Tetragonal Fe5Ni4 from first principles

This crystal was built from Co5Ni4 (I4/mmm) by replacing Co by Ir, then replacing Ir by Fe.

Method
VASP relaxed the cell in r2SCAN, with PBE PAW potentials (Fe, Ni), a 450 eV cutoff, Gaussian smearing of 0.1 eV. A copy was also relaxed with PBEsol (VASP) and the machine-learned potential MACE-MPA-0.

Computing times, on virtual CPUs of a shared Intel Xeon server
Method | k-points | One run
r2SCAN (VASP) | 9×9×9 | not given
r2SCAN (GPAW) | 9×9×9 | 27 min on 8 CPUs
PBEsol (VASP) | 9×9×9 | not given
MACE-MPA-0 | n/a | under 1 s on 1 CPU
PBEsol+DMFT (w2dynamics) | 10×10×10 | not given
One run is the wall time to compute the 9-atom cell from scratch, at fixed geometry with those k-points, plus any analysis of its bands, orbitals and charges, which differs between methods. DMFT's k-points and times are for primitive cells, which can have fewer atoms, and one run covers its bands and all the iterations of its loop.

r2SCAN tends to overstate a metal's moments. The density of states is a broadened average over interpolated bands, and can be 20% or more from the value at the Fermi level itself. Bulk Fe5Ni4 was computed with parallel spins. At its relaxed geometry under PBEsol, the lower of two antiparallel starts ends about 70 meV per magnetic atom higher, and no other order was tried.

Structure
The crystal is tetragonal, I4/mmm (No. 139), with a = 7.688 Å, c = 3.443 Å. Its sites are Fe 2a (0, 0, 0), 8h (0.331, 0.331, 0); Ni 8i (0, 0.337, 0).

Stability
At 0 K, MACE-MPA-0 finds no imaginary vibration in a supercell of 72 atoms.

Properties
Formation energy (eV/atom): r2SCAN gives −0.028, PBEsol gives 0.016, MACE-MPA-0 gives −0.009
Spin moment per atom (μB): r2SCAN gives 1.88, PBEsol gives 1.62
Volume per atom (Å³): r2SCAN gives 11.30, PBEsol gives 10.79, MACE-MPA-0 gives 11.55
Bulk modulus (GPa): MACE-MPA-0 gives 165
Density of states within 0.4 eV of E_F (states/eV per atom): r2SCAN gives 0.79, PBEsol gives 1.21

It has no band gap in r2SCAN, and the states at the Fermi level are mainly Fe d and Ni d. Dynamical mean-field theory (PBEsol+DMFT in w2dynamics; U = 6.6 eV and J = 0.82 eV on Fe d; U = 8.5 eV and J = 0.93 eV on Ni d) describes the paramagnet at 600 K. Such results depend on U and J. The paramagnet is a bad metal, in which d electrons of Fe scatter too strongly to form quasiparticles, so it has no mass enhancement. It has unscreened d moments of up to 2.0 μB.